Relaxed structures: Ga3Al2N4P

Biaxial strain was applied to Ga3Al2N4P in the (010) plane. Positive strain is tensile. Indices refer to the conventional cell of the ordered crystal (Cm). The atoms and the rest of the lattice relaxed, so that the only stress is the imposed one.

Ga3Al2N4P (Cm), relaxed in HISS:
{"group": "Cm", "cell": {"a": 10.803, "b": 3.264, "c": 7.998, "beta": 120.31}, "sites": [["Al", "2a", 0.2028, 0, 0.8077], ["Al", "2a", 0.4075, 0, 0.596], ["Ga", "2a", 0.1304, 0.5, 0.45], ["Ga", "2a", 0.2731, 0.5, 0.1936], ["Ga", "2a", 0.4875, 0.5, 0.9573], ["N", "2a", 0.1092, 0.5, 0.6779], ["N", "2a", 0.189, 0, 0.0363], ["N", "2a", 0.3156, 0.5, 0.4647], ["N", "2a", 0.3855, 0, 0.8181], ["P", "2a", 0.4995, 0.5, 0.2484]]}

Ga3Al2N4P (Cm), -2% biaxial strain in the (010) plane, relaxed in r2SCAN:
{"group": "Cm", "cell": {"a": 10.641, "b": 3.323, "c": 7.885, "beta": 120.29}, "sites": [["Al", "2a", 0.0926, 0.5, 0.4053], ["Al", "2a", 0.298, 0.5, 0.1935], ["Ga", "2a", 0.0147, 0, 0.0452], ["Ga", "2a", 0.2285, 0, 0.808], ["Ga", "2a", 0.3701, 0, 0.5506], ["N", "2a", 0.1153, 0.5, 0.1826], ["N", "2a", 0.1816, 0, 0.5326], ["N", "2a", 0.3102, 0.5, 0.963], ["N", "2a", 0.3896, 0, 0.3188], ["P", "2a", 0.4993, 0.5, 0.7503]]}

Ga3Al2N4P (Cm), -2% biaxial strain in the (010) plane, relaxed in PBEsol:
{"group": "Cm", "cell": {"a": 10.643, "b": 3.325, "c": 7.882, "beta": 120.35}, "sites": [["Al", "2a", 0.2023, 0, 0.807], ["Al", "2a", 0.4075, 0, 0.5938], ["Ga", "2a", 0.1303, 0.5, 0.4501], ["Ga", "2a", 0.2708, 0.5, 0.1918], ["Ga", "2a", 0.4849, 0.5, 0.9539], ["N", "2a", 0.1108, 0.5, 0.6821], ["N", "2a", 0.1898, 0, 0.0377], ["N", "2a", 0.3184, 0.5, 0.4671], ["N", "2a", 0.3847, 0, 0.8169], ["P", "2a", 0.0004, 0, 0.2495]]}

Ga3Al2N4P (Cm), -2% biaxial strain in the (010) plane, relaxed in HSE06:
{"group": "Cm", "cell": {"a": 10.639, "b": 3.321, "c": 7.884, "beta": 120.29}, "sites": [["Al", "2a", 0.0924, 0.5, 0.4056], ["Al", "2a", 0.2979, 0.5, 0.1929], ["Ga", "2a", 0.0152, 0, 0.0464], ["Ga", "2a", 0.2291, 0, 0.8082], ["Ga", "2a", 0.3692, 0, 0.5492], ["N", "2a", 0.1156, 0.5, 0.1832], ["N", "2a", 0.1814, 0, 0.5327], ["N", "2a", 0.3105, 0.5, 0.9629], ["N", "2a", 0.3894, 0, 0.3183], ["P", "2a", 0.4993, 0.5, 0.7504]]}

Ga3Al2N4P (Cm), -2% biaxial strain in the (010) plane, relaxed in HISS:
{"group": "Cm", "cell": {"a": 10.587, "b": 3.301, "c": 7.839, "beta": 120.31}, "sites": [["Al", "2a", 0.2023, 0, 0.8073], ["Al", "2a", 0.4075, 0, 0.5945], ["Ga", "2a", 0.1304, 0.5, 0.4501], ["Ga", "2a", 0.2712, 0.5, 0.1917], ["Ga", "2a", 0.4851, 0.5, 0.9542], ["N", "2a", 0.1106, 0.5, 0.6808], ["N", "2a", 0.1894, 0, 0.0376], ["N", "2a", 0.3177, 0.5, 0.4665], ["N", "2a", 0.3852, 0, 0.8178], ["P", "2a", 0.0005, 0, 0.2496]]}

Ga3Al2N4P (Cm), -1% biaxial strain in the (010) plane, relaxed in r2SCAN:
{"group": "Cm", "cell": {"a": 10.75, "b": 3.303, "c": 7.965, "beta": 120.29}, "sites": [["Al", "2a", 0.2023, 0, 0.8068], ["Al", "2a", 0.4075, 0, 0.5955], ["Ga", "2a", 0.1299, 0.5, 0.4494], ["Ga", "2a", 0.2725, 0.5, 0.193], ["Ga", "2a", 0.4865, 0.5, 0.9564], ["N", "2a", 0.1096, 0.5, 0.6797], ["N", "2a", 0.1895, 0, 0.0362], ["N", "2a", 0.3173, 0.5, 0.4664], ["N", "2a", 0.3847, 0, 0.8174], ["P", "2a", 0.0002, 0, 0.2491]]}

Ga3Al2N4P (Cm), -1% biaxial strain in the (010) plane, relaxed in PBEsol:
{"group": "Cm", "cell": {"a": 10.751, "b": 3.305, "c": 7.962, "beta": 120.35}, "sites": [["Al", "2a", 0.2027, 0, 0.8073], ["Al", "2a", 0.4076, 0, 0.5948], ["Ga", "2a", 0.1303, 0.5, 0.4502], ["Ga", "2a", 0.2719, 0.5, 0.1929], ["Ga", "2a", 0.4862, 0.5, 0.9556], ["N", "2a", 0.11, 0.5, 0.6804], ["N", "2a", 0.1896, 0, 0.0369], ["N", "2a", 0.3173, 0.5, 0.466], ["N", "2a", 0.3847, 0, 0.817], ["P", "2a", 0.4999, 0.5, 0.2488]]}

Ga3Al2N4P (Cm), -1% biaxial strain in the (010) plane, relaxed in HSE06:
{"group": "Cm", "cell": {"a": 10.747, "b": 3.301, "c": 7.965, "beta": 120.29}, "sites": [["Al", "2a", 0.0924, 0.5, 0.4048], ["Al", "2a", 0.2976, 0.5, 0.1926], ["Ga", "2a", 0.0139, 0, 0.0448], ["Ga", "2a", 0.228, 0, 0.8072], ["Ga", "2a", 0.3692, 0, 0.5492], ["N", "2a", 0.1155, 0.5, 0.1832], ["N", "2a", 0.1826, 0, 0.5337], ["N", "2a", 0.3107, 0.5, 0.9636], ["N", "2a", 0.3902, 0, 0.3199], ["P", "2a", 0.4998, 0.5, 0.7511]]}

Ga3Al2N4P (Cm), -1% biaxial strain in the (010) plane, relaxed in HISS:
{"group": "Cm", "cell": {"a": 10.695, "b": 3.282, "c": 7.919, "beta": 120.31}, "sites": [["Al", "2a", 0.0924, 0.5, 0.4047], ["Al", "2a", 0.2974, 0.5, 0.1924], ["Ga", "2a", 0.0136, 0, 0.0442], ["Ga", "2a", 0.2278, 0, 0.8073], ["Ga", "2a", 0.3696, 0, 0.5499], ["N", "2a", 0.1147, 0.5, 0.1821], ["N", "2a", 0.1834, 0, 0.5345], ["N", "2a", 0.3108, 0.5, 0.9631], ["N", "2a", 0.3902, 0, 0.3207], ["P", "2a", 0, 0, 0.7511]]}

Ga3Al2N4P (Cm), +1% biaxial strain in the (010) plane, relaxed in r2SCAN:
{"group": "Cm", "cell": {"a": 10.967, "b": 3.27, "c": 8.126, "beta": 120.29}, "sites": [["Al", "2a", 0.2026, 0, 0.807], ["Al", "2a", 0.4074, 0, 0.5969], ["Ga", "2a", 0.1299, 0.5, 0.4494], ["Ga", "2a", 0.2743, 0.5, 0.1946], ["Ga", "2a", 0.4886, 0.5, 0.9592], ["N", "2a", 0.1083, 0.5, 0.6772], ["N", "2a", 0.1891, 0, 0.0351], ["N", "2a", 0.3155, 0.5, 0.465], ["N", "2a", 0.385, 0, 0.8177], ["P", "2a", 0.4994, 0.5, 0.248]]}

Ga3Al2N4P (Cm), +1% biaxial strain in the (010) plane, relaxed in PBEsol:
{"group": "Cm", "cell": {"a": 10.968, "b": 3.269, "c": 8.123, "beta": 120.35}, "sites": [["Al", "2a", 0.2031, 0, 0.8076], ["Al", "2a", 0.4076, 0, 0.5963], ["Ga", "2a", 0.1303, 0.5, 0.4501], ["Ga", "2a", 0.2737, 0.5, 0.1946], ["Ga", "2a", 0.4884, 0.5, 0.9586], ["N", "2a", 0.1086, 0.5, 0.6777], ["N", "2a", 0.1891, 0, 0.0357], ["N", "2a", 0.3153, 0.5, 0.4644], ["N", "2a", 0.385, 0, 0.8173], ["P", "2a", 0.499, 0.5, 0.2477]]}

Ga3Al2N4P (Cm), +1% biaxial strain in the (010) plane, relaxed in HSE06:
{"group": "Cm", "cell": {"a": 10.965, "b": 3.266, "c": 8.125, "beta": 120.29}, "sites": [["Al", "2a", 0.0925, 0.5, 0.4033], ["Al", "2a", 0.2973, 0.5, 0.1924], ["Ga", "2a", 0.0117, 0, 0.0419], ["Ga", "2a", 0.2262, 0, 0.8056], ["Ga", "2a", 0.3693, 0, 0.5493], ["N", "2a", 0.1152, 0.5, 0.1827], ["N", "2a", 0.1845, 0, 0.5352], ["N", "2a", 0.3111, 0.5, 0.9648], ["N", "2a", 0.3915, 0, 0.3225], ["P", "2a", 0.0007, 0, 0.7522]]}

Ga3Al2N4P (Cm), +1% biaxial strain in the (010) plane, relaxed in HISS:
{"group": "Cm", "cell": {"a": 10.911, "b": 3.248, "c": 8.078, "beta": 120.31}, "sites": [["Al", "2a", 0.2029, 0, 0.8078], ["Al", "2a", 0.4074, 0, 0.5966], ["Ga", "2a", 0.1303, 0.5, 0.4499], ["Ga", "2a", 0.2739, 0.5, 0.1943], ["Ga", "2a", 0.4885, 0.5, 0.9587], ["N", "2a", 0.1086, 0.5, 0.6767], ["N", "2a", 0.1888, 0, 0.0358], ["N", "2a", 0.3147, 0.5, 0.464], ["N", "2a", 0.3857, 0, 0.8183], ["P", "2a", 0.4991, 0.5, 0.2479]]}

Ga3Al2N4P (Cm), +2% biaxial strain in the (010) plane, relaxed in r2SCAN:
{"group": "Cm", "cell": {"a": 11.076, "b": 3.255, "c": 8.207, "beta": 120.29}, "sites": [["Al", "2a", 0.2026, 0, 0.807], ["Al", "2a", 0.4073, 0, 0.5975], ["Ga", "2a", 0.1298, 0.5, 0.4493], ["Ga", "2a", 0.275, 0.5, 0.1951], ["Ga", "2a", 0.4895, 0.5, 0.9603], ["N", "2a", 0.1079, 0.5, 0.6762], ["N", "2a", 0.189, 0, 0.0347], ["N", "2a", 0.3147, 0.5, 0.4644], ["N", "2a", 0.3852, 0, 0.818], ["P", "2a", 0.499, 0.5, 0.2476]]}

Ga3Al2N4P (Cm), +2% biaxial strain in the (010) plane, relaxed in PBEsol:
{"group": "Cm", "cell": {"a": 11.077, "b": 3.253, "c": 8.204, "beta": 120.35}, "sites": [["Al", "2a", 0.0925, 0.5, 0.403], ["Al", "2a", 0.2969, 0.5, 0.1923], ["Ga", "2a", 0.0107, 0, 0.0403], ["Ga", "2a", 0.2256, 0, 0.8048], ["Ga", "2a", 0.3697, 0, 0.5499], ["N", "2a", 0.1148, 0.5, 0.1824], ["N", "2a", 0.1855, 0, 0.5362], ["N", "2a", 0.311, 0.5, 0.9648], ["N", "2a", 0.3919, 0, 0.3235], ["P", "2a", 0.0014, 0, 0.7528]]}

Ga3Al2N4P (Cm), +2% biaxial strain in the (010) plane, relaxed in HSE06:
{"group": "Cm", "cell": {"a": 11.073, "b": 3.251, "c": 8.206, "beta": 120.29}, "sites": [["Al", "2a", 0.2027, 0, 0.8076], ["Al", "2a", 0.4074, 0, 0.5972], ["Ga", "2a", 0.1306, 0.5, 0.4505], ["Ga", "2a", 0.2745, 0.5, 0.195], ["Ga", "2a", 0.4892, 0.5, 0.9593], ["N", "2a", 0.108, 0.5, 0.6764], ["N", "2a", 0.1888, 0, 0.0348], ["N", "2a", 0.3147, 0.5, 0.4642], ["N", "2a", 0.3851, 0, 0.8176], ["P", "2a", 0.499, 0.5, 0.2474]]}

Ga3Al2N4P (Cm), +2% biaxial strain in the (010) plane, relaxed in HISS:
{"group": "Cm", "cell": {"a": 11.019, "b": 3.233, "c": 8.158, "beta": 120.31}, "sites": [["Al", "2a", 0.0927, 0.5, 0.4029], ["Al", "2a", 0.2971, 0.5, 0.1923], ["Ga", "2a", 0.0105, 0, 0.0401], ["Ga", "2a", 0.2253, 0, 0.8051], ["Ga", "2a", 0.3698, 0, 0.5502], ["N", "2a", 0.1139, 0.5, 0.1813], ["N", "2a", 0.1861, 0, 0.5366], ["N", "2a", 0.3113, 0.5, 0.9646], ["N", "2a", 0.3918, 0, 0.3244], ["P", "2a", 0.0013, 0, 0.7526]]}

Ga3Al2N4P (Cm), +2% biaxial strain in the (010) plane, other dimensions held, relaxed in r2SCAN:
{"group": "Cm", "cell": {"a": 11.076, "b": 3.286, "c": 8.207, "beta": 120.29}, "sites": [["Al", "2a", 0.2024, 0, 0.8066], ["Al", "2a", 0.4071, 0, 0.5974], ["Ga", "2a", 0.1295, 0.5, 0.4488], ["Ga", "2a", 0.2748, 0.5, 0.1947], ["Ga", "2a", 0.4892, 0.5, 0.9599], ["N", "2a", 0.1081, 0.5, 0.6765], ["N", "2a", 0.1891, 0, 0.0348], ["N", "2a", 0.315, 0.5, 0.4649], ["N", "2a", 0.3854, 0, 0.8183], ["P", "2a", 0.4994, 0.5, 0.2481]]}

Ga3Al2N4P (Cm), +2% biaxial strain in the (010) plane, other dimensions held, relaxed in PBEsol:
{"group": "Cm", "cell": {"a": 11.077, "b": 3.286, "c": 8.204, "beta": 120.35}, "sites": [["Al", "2a", 0.0927, 0.5, 0.4031], ["Al", "2a", 0.2971, 0.5, 0.1928], ["Ga", "2a", 0.011, 0, 0.0407], ["Ga", "2a", 0.2258, 0, 0.8052], ["Ga", "2a", 0.37, 0, 0.5503], ["N", "2a", 0.1146, 0.5, 0.1821], ["N", "2a", 0.1852, 0, 0.5357], ["N", "2a", 0.311, 0.5, 0.9646], ["N", "2a", 0.3917, 0, 0.3231], ["P", "2a", 0.001, 0, 0.7522]]}

Ga3Al2N4P (Cm), +2% biaxial strain in the (010) plane, other dimensions held, relaxed in HSE06:
{"group": "Cm", "cell": {"a": 11.073, "b": 3.283, "c": 8.206, "beta": 120.29}, "sites": [["Al", "2a", 0.0928, 0.5, 0.4029], ["Al", "2a", 0.2975, 0.5, 0.1928], ["Ga", "2a", 0.0111, 0, 0.0411], ["Ga", "2a", 0.2257, 0, 0.8055], ["Ga", "2a", 0.3697, 0, 0.5499], ["N", "2a", 0.1147, 0.5, 0.1821], ["N", "2a", 0.185, 0, 0.5353], ["N", "2a", 0.3112, 0.5, 0.9651], ["N", "2a", 0.3917, 0, 0.3233], ["P", "2a", 0.0006, 0, 0.752]]}

Ga3Al2N4P (Cm), +2% biaxial strain in the (010) plane, other dimensions held, relaxed in HISS:
{"group": "Cm", "cell": {"a": 11.019, "b": 3.264, "c": 8.158, "beta": 120.31}, "sites": [["Al", "2a", 0.2027, 0, 0.8074], ["Al", "2a", 0.4071, 0, 0.597], ["Ga", "2a", 0.1299, 0.5, 0.4493], ["Ga", "2a", 0.2745, 0.5, 0.1945], ["Ga", "2a", 0.4892, 0.5, 0.9595], ["N", "2a", 0.1084, 0.5, 0.6759], ["N", "2a", 0.1888, 0, 0.0356], ["N", "2a", 0.3141, 0.5, 0.4639], ["N", "2a", 0.3863, 0, 0.819], ["P", "2a", 0.4991, 0.5, 0.248]]}
